Relaxed structures: Hf2Si2PI

In Hf2Si2PI, a fraction x of the I atoms was replaced by Cl. Every composition used one cell of 12 atoms with 2 of these sites, and the atoms and the lattice relaxed.

Hf2Si2PI (P4mm), relaxed in PBEsol (Quantum ESPRESSO):
{"group": "P4mm", "cell": {"a": 3.558, "c": 8.885}, "sites": [["Hf", "1a", 0, 0, 0.7786], ["Hf", "1b", 0.5, 0.5, 0.2505], ["I", "1b", 0.5, 0.5, 0.6115], ["P", "1a", 0, 0, 0.3423], ["Si", "2c", 0, 0.5, 0.0086]]}

Hf2Si2PCl (P4mm), relaxed in PBEsol (Quantum ESPRESSO):
{"group": "P4mm", "cell": {"a": 3.534, "c": 7.953}, "sites": [["Cl", "1b", 0.5, 0.5, 0.6198], ["Hf", "1a", 0, 0, 0.7347], ["Hf", "1b", 0.5, 0.5, 0.2671], ["P", "1a", 0, 0, 0.3815], ["Si", "2c", 0, 0.5, 0.9984]]}
